Crystal record: WSi3O8 (Cmmm)

WSi3O8 was derived from SnSi3O8 (Cmmm; itself made from SiO2 by substitution) by replacing Sn by W.

Quantum ESPRESSO relaxed the cell in PBEsol, with GBRV 1.5 ultrasoft PBEsol pseudopotentials, cutoffs of 60 Ry for the orbitals and 480 Ry for the density, and Gaussian smearing of 0.1 eV. A copy was also relaxed with the machine-learned potential PET-OMAD-S and r2SCAN (VASP).

Computing times, on virtual CPUs of a shared server
Method | k-points | One run
PBEsol (Quantum ESPRESSO) | 7×7×5 | 2 min on 6 CPUs
r2SCAN (VASP) | 7×7×5 | not given
PET-OMAD-S | n/a | under 1 s on 1 CPU
One run is the wall time to compute the 12-atom cell from scratch, at fixed geometry with those k-points, plus any analysis of its bands, orbitals and charges, which differs between methods.

The density of states is a broadened average over interpolated bands, and can be 20% or more from the value at the Fermi level itself.

Property | Method and value
Formation energy (eV/atom) | PBEsol gives −2.390
Volume per atom (Å³) | PBEsol gives 8.74, PET-OMAD-S gives 8.76, r2SCAN gives 8.69
Bulk modulus (GPa) | PET-OMAD-S gives 276
Density of states within 0.4 eV of E_F (states/eV per atom) | PBEsol gives 0.33, r2SCAN gives 0.26
Highest phonon at Γ (cm⁻¹) | PET-OMAD-S gives 874

It has no band gap in PBEsol, and the states at the Fermi level are mainly W d.

At 0 K, local-orbital PBE in the program CP2K finds no imaginary vibration at the zone centre.

The crystal is orthorhombic (Cmmm). Its primitive cell in POSCAR format:
WSi3O8
1.0
2.9872 -3.0686 0
2.9872 3.0686 0
0 0 5.7212
O Si W
8 3 1
Direct
0.3185 0.6815 0
0.2033 0.2033 0.2747
0.6815 0.3185 0
0.7967 0.7967 0.2747
0.3041 0.6959 0.5
0.2033 0.2033 0.7253
0.6959 0.3041 0.5
0.7967 0.7967 0.7253
0.5 0.5 0.263
0.5 0.5 0.737
0 0 0.5
0 0 0